Relaxed structures: Pb2SeS3

In Pb2SeS3, every Pb atom was replaced by Ge or Sn. Each began in the structure of Pb2SeS3, and the atoms and the lattice relaxed within its symmetry.

Pb2SeS3 (Pmc21), relaxed in r2SCAN (VASP):
{"group": "Pmc2_1", "cell": {"a": 7.613, "b": 6.244, "c": 6.226}, "sites": [["Pb", "4c", 0.2549, 0.2566, 0.4967], ["S", "2a", 0, 0.3796, 0.132], ["S", "2b", 0.5, 0.1309, 0.1175], ["S", "2b", 0.5, 0.3657, 0.8823], ["Se", "2a", 0, 0.1271, 0.879]]}

Pb2SeS3 (Pmc21), relaxed in LDA (VASP):
{"group": "Pmc2_1", "cell": {"a": 7.437, "b": 6.109, "c": 6.097}, "sites": [["Pb", "4c", 0.2558, 0.2568, 0.4967], ["S", "2a", 0, 0.3838, 0.1354], ["S", "2b", 0.5, 0.1273, 0.1196], ["S", "2b", 0.5, 0.3673, 0.8794], ["Se", "2a", 0, 0.1248, 0.8765]]}

Ge2SeS3 (Pmc21), unstable to distortion according to a learned potential, relaxed in PBEsol (GPAW):
{"group": "Pmc2_1", "cell": {"a": 6.728, "b": 5.961, "c": 5.876}, "sites": [["Ge", "4c", 0.2549, 0.2619, 0.4671], ["S", "2a", 0, 0.3787, 0.1581], ["S", "2b", 0.5, 0.1422, 0.1435], ["S", "2b", 0.5, 0.3839, 0.8876], ["Se", "2a", 0, 0.1148, 0.8808]]}

Ge2SeS3 (Pmc21), unstable to distortion according to a learned potential, relaxed in LDA (VASP):
{"group": "Pmc2_1", "cell": {"a": 6.695, "b": 5.91, "c": 5.836}, "sites": [["Ge", "4c", 0.2552, 0.2613, 0.4699], ["S", "2a", 0, 0.3811, 0.1568], ["S", "2b", 0.5, 0.1391, 0.1413], ["S", "2b", 0.5, 0.3821, 0.8865], ["Se", "2a", 0, 0.1155, 0.8797]]}

Sn2SeS3 (Pmc21), unstable to distortion according to a learned potential, relaxed in r2SCAN (VASP):
{"group": "Pmc2_1", "cell": {"a": 7.394, "b": 6.214, "c": 6.138}, "sites": [["S", "2a", 0, 0.3778, 0.1394], ["S", "2b", 0.5, 0.136, 0.1252], ["S", "2b", 0.5, 0.3711, 0.8867], ["Se", "2a", 0, 0.1244, 0.881], ["Sn", "4c", 0.2547, 0.2578, 0.486]]}

Sn2SeS3 (Pmc21), unstable to distortion according to a learned potential, relaxed in PBEsol (GPAW):
{"group": "Pmc2_1", "cell": {"a": 7.238, "b": 6.101, "c": 6.083}, "sites": [["S", "2a", 0, 0.3853, 0.1371], ["S", "2b", 0.5, 0.1278, 0.1212], ["S", "2b", 0.5, 0.3694, 0.879], ["Se", "2a", 0, 0.124, 0.8757], ["Sn", "4c", 0.2555, 0.2576, 0.4956]]}

Sn2SeS3 (Pmc21), unstable to distortion according to a learned potential, relaxed in LDA (VASP):
{"group": "Pmc2_1", "cell": {"a": 7.186, "b": 6.06, "c": 6.041}, "sites": [["S", "2a", 0, 0.3862, 0.1375], ["S", "2b", 0.5, 0.1272, 0.121], ["S", "2b", 0.5, 0.3692, 0.8785], ["Se", "2a", 0, 0.1238, 0.8753], ["Sn", "4c", 0.2556, 0.2575, 0.496]]}

Sn2SeS3 (Pmc21), held on the lattice of Pb2SeS3, relaxed in r2SCAN (VASP):
{"group": "Pmc2_1", "cell": {"a": 7.612, "b": 6.245, "c": 6.226}, "sites": [["S", "2a", 0, 0.3718, 0.1466], ["S", "2b", 0.5, 0.1441, 0.134], ["S", "2b", 0.5, 0.3764, 0.896], ["Se", "2a", 0, 0.1217, 0.8879], ["Sn", "4c", 0.254, 0.2585, 0.4699]]}

Sn2SeS3 (Pmc21), held on the lattice of Pb2SeS3, relaxed in PBEsol (GPAW):
{"group": "Pmc2_1", "cell": {"a": 7.5, "b": 6.158, "c": 6.144}, "sites": [["S", "2a", 0, 0.3833, 0.1366], ["S", "2b", 0.5, 0.1297, 0.1215], ["S", "2b", 0.5, 0.3698, 0.8803], ["Se", "2a", 0, 0.1239, 0.8763], ["Sn", "4c", 0.2552, 0.2577, 0.4948]]}

Sn2SeS3 (Pmc21), held on the lattice of Pb2SeS3, relaxed in LDA (VASP):
{"group": "Pmc2_1", "cell": {"a": 7.43, "b": 6.111, "c": 6.099}, "sites": [["S", "2a", 0, 0.3844, 0.137], ["S", "2b", 0.5, 0.129, 0.1213], ["S", "2b", 0.5, 0.3697, 0.8798], ["Se", "2a", 0, 0.1236, 0.8759], ["Sn", "4c", 0.2554, 0.2577, 0.4951]]}
